Relaxed structures: HgTe

Films of HgTe with (10-10) faces were cut to different thicknesses. Each has the bulk's composition, and bare surfaces. The in-plane lattice was held at the bulk's, and all atoms relaxed.

The (10-10) surface of HgTe (P3221), 6.8 Å film, relaxed in PBE (GPAW) (doubtful):
10
Lattice="4.6936 0 0 0 10.3972 0 0 0 18.6039" pbc="T T F"
Te 3.268 4.989 7.066
Te 1.013 8.578 7.184
Hg 1.007 3.505 7.457
Hg 3.273 9.62 8.505
Te 4.459 1.733 9.302
Hg 0.969 6.931 9.302
Hg 3.273 4.243 10.099
Hg 1.007 10.358 11.147
Te 1.013 5.285 11.42
Te 3.268 8.874 11.538

The (10-10) surface of HgTe (P3221), 10.9 Å film, relaxed in PBE (GPAW):
16
Lattice="4.6936 0 0 0 10.3972 0 0 0 22.7099" pbc="T T F"
Te 2.471 4.506 6.125
Te 1.27 8.705 6.987
Hg 0.119 3.346 7.123
Hg 3.446 9.893 8.131
Hg 1.671 6.286 8.312
Te 0.133 1.568 9.361
Hg 3.233 3.545 10.444
Te 1.279 5.384 10.898
Te 3.626 8.479 11.812
Hg 0.886 10.318 12.266
Te 2.48 1.898 13.348
Hg 4.018 7.577 14.397
Hg 1.099 3.97 14.579
Hg 2.466 0.12 15.587
Te 3.616 5.157 15.723
Te 0.124 9.356 16.585
